Relaxed structures: Sn

Films of Sn were cut with (001), (110), (111) or (311) faces. Hydrogen caps every broken bond. The in-plane lattice was held at the bulk's, and all atoms relaxed.

The (001) surface of Sn (Fd-3m), 11.4 Å film, hydrogen-capped, relaxed in PBEsol (GPAW):
11
Lattice="4.6122 0 0 0 4.6122 0 0 0 24.8266" pbc="T T F"
H 1.394 2.306 6.563
H 3.218 2.306 6.563
Sn 0 2.306 7.583
Sn 0 0 9.174
Sn 2.306 0 10.793
Sn 2.306 2.306 12.413
Sn 0 2.306 14.034
Sn 0 0 15.653
Sn 2.306 0 17.244
H 2.306 1.394 18.263
H 2.306 3.218 18.263

The (110) surface of Sn (Fd-3m), 11.6 Å film, hydrogen-capped, relaxed in PBEsol (GPAW):
14
Lattice="4.6122 0 0 0 6.5226 0 0 0 25.1028" pbc="T T F"
H 0 2.61 6.578
H 2.306 5.543 6.578
Sn 2.306 0.022 7.993
Sn 0 1.609 7.993
Sn 0 3.264 10.258
Sn 2.306 4.889 10.258
Sn 2.306 0.001 12.551
Sn 0 1.63 12.551
Sn 0 3.264 14.845
Sn 2.306 4.889 14.845
Sn 2.306 0.022 17.11
Sn 0 1.609 17.11
H 0 2.61 18.524
H 2.306 5.543 18.524

The (311) surface of Sn (Fd-3m), 11.8 Å film, hydrogen-capped, relaxed in PBEsol (GPAW):
18
Lattice="4.6122 0 0 -2.3061 7.6484 0 0 0 25.4088" pbc="T T F"
H 0 6.117 6.589
H 0.91 2.509 6.668
H 3.702 2.509 6.668
Sn 2.306 2.078 7.588
Sn 0 6.975 8.095
Sn 2.306 6.255 9.527
Sn 2.306 3.478 10.014
Sn 0 2.781 11.48
Sn 2.306 7.647 11.97
Sn 0 6.955 13.438
Sn 0 4.172 13.929
Sn 2.306 3.475 15.395
Sn 2.306 0.698 15.881
Sn 2.306 7.626 17.314
Sn 2.306 4.875 17.821
H -0.91 4.444 18.741
H 0.91 4.444 18.741
H 0 0.837 18.82
